Relaxed structures: ZnO

A uniaxial stress strained ZnO along [001]. Positive strain is tensile. The atoms and the rest of the lattice relaxed, so that the only stress is the imposed one.

ZnO (Fm-3m), -1.5% uniaxial strain along [001], relaxed in r2SCAN (VASP):
{"group": "I4/mmm", "cell": {"a": 3.044, "c": 4.214}, "sites": [["O", "2b", 0, 0, 0.5], ["Zn", "2a", 0, 0, 0]]}

ZnO (Fm-3m), -1.5% uniaxial strain along [001], relaxed in LDA (GPAW):
{"group": "I4/mmm", "cell": {"a": 2.991, "c": 4.141}, "sites": [["O", "2b", 0, 0, 0.5], ["Zn", "2a", 0, 0, 0]]}

ZnO (Fm-3m), -0.75% uniaxial strain along [001], relaxed in LDA (GPAW):
{"group": "I4/mmm", "cell": {"a": 2.982, "c": 4.173}, "sites": [["O", "2b", 0, 0, 0.5], ["Zn", "2a", 0, 0, 0]]}

ZnO (Fm-3m), +0.75% uniaxial strain along [001], relaxed in LDA (GPAW):
{"group": "I4/mmm", "cell": {"a": 2.965, "c": 4.236}, "sites": [["O", "2b", 0, 0, 0.5], ["Zn", "2a", 0, 0, 0]]}

ZnO (Fm-3m), +1.5% uniaxial strain along [001], relaxed in LDA (GPAW):
{"group": "I4/mmm", "cell": {"a": 2.957, "c": 4.267}, "sites": [["O", "2b", 0, 0, 0.5], ["Zn", "2a", 0, 0, 0]]}

ZnO (Fm-3m), +1.5% uniaxial strain along [001], other dimensions held, relaxed in LDA (GPAW):
{"group": "I4/mmm", "cell": {"a": 2.973, "c": 4.267}, "sites": [["O", "2b", 0, 0, 0.5], ["Zn", "2a", 0, 0, 0]]}
